Relaxed structures: Ge3Si

In Ge3Si, every Ge atom was replaced by C, Sn or Pb. Each began in the structure of Ge3Si, and the atoms and the lattice relaxed within its symmetry.

Ge3Si (Pmma), relaxed in r2SCAN (VASP):
{"group": "Pmma", "cell": {"a": 3.969, "b": 3.969, "c": 11.199}, "sites": [["Ge", "2e", 0.25, 0, 0.0636], ["Ge", "2e", 0.25, 0, 0.5643], ["Ge", "2f", 0.25, 0.5, 0.1917], ["Si", "2f", 0.25, 0.5, 0.6862]]}

Ge3Si (Pmma), relaxed in PBEsol (VASP):
{"group": "Pmma", "cell": {"a": 3.965, "b": 3.965, "c": 11.187}, "sites": [["Ge", "2e", 0.25, 0, 0.0637], ["Ge", "2e", 0.25, 0, 0.5642], ["Ge", "2f", 0.25, 0.5, 0.1918], ["Si", "2f", 0.25, 0.5, 0.6862]]}

C3Si (Pmma), relaxed in r2SCAN (VASP):
{"group": "Pmma", "cell": {"a": 2.805, "b": 2.817, "c": 8.124}, "sites": [["C", "2e", 0.25, 0, 0.0542], ["C", "2e", 0.25, 0, 0.5531], ["C", "2f", 0.25, 0.5, 0.1605], ["Si", "2f", 0.25, 0.5, 0.6958]]}

C3Si (Pmma), relaxed in PBEsol (VASP):
{"group": "Pmma", "cell": {"a": 2.792, "b": 2.804, "c": 8.143}, "sites": [["C", "2e", 0.25, 0, 0.0538], ["C", "2e", 0.25, 0, 0.5517], ["C", "2f", 0.25, 0.5, 0.1583], ["Si", "2f", 0.25, 0.5, 0.6963]]}

Sn3Si (Pmma), relaxed in r2SCAN (VASP):
{"group": "Pmma", "cell": {"a": 4.434, "b": 4.435, "c": 12.637}, "sites": [["Si", "2f", 0.25, 0.5, 0.6825], ["Sn", "2e", 0.25, 0, 0.0672], ["Sn", "2e", 0.25, 0, 0.5681], ["Sn", "2f", 0.25, 0.5, 0.2029]]}

Sn3Si (Pmma), relaxed in PBEsol (VASP):
{"group": "Pmma", "cell": {"a": 4.418, "b": 4.416, "c": 12.591}, "sites": [["Si", "2f", 0.25, 0.5, 0.6825], ["Sn", "2e", 0.25, 0, 0.0672], ["Sn", "2e", 0.25, 0, 0.5682], ["Sn", "2f", 0.25, 0.5, 0.2031]]}

Pb3Si (Pmma), unstable to distortion according to a learned potential, relaxed in PBEsol (VASP):
{"group": "Pmma", "cell": {"a": 4.576, "b": 4.534, "c": 13.533}, "sites": [["Pb", "2e", 0.25, 0, 0.0679], ["Pb", "2e", 0.25, 0, 0.5697], ["Pb", "2f", 0.25, 0.5, 0.2097], ["Si", "2f", 0.25, 0.5, 0.6801]]}
